Relaxed structures: Zr4GeAlC2

In Zr4GeAlC2, every Zr atom was replaced by Sc, Hf or Ta. Each began in the structure of Zr4GeAlC2, and the atoms and the lattice relaxed within its symmetry.

Ta4GeAlC2 (P-6m2), held on the lattice of Zr4GeAlC2, relaxed in PBE (VASP):
{"group": "P-6m2", "cell": {"a": 3.332, "c": 14.179}, "sites": [["Al", "1b", 0, 0, 0.5], ["C", "2i", "2/3", "1/3", 0.2424], ["Ge", "1c", "1/3", "2/3", 0], ["Ta", "2g", 0, 0, 0.1592], ["Ta", "2h", "1/3", "2/3", 0.3259]]}
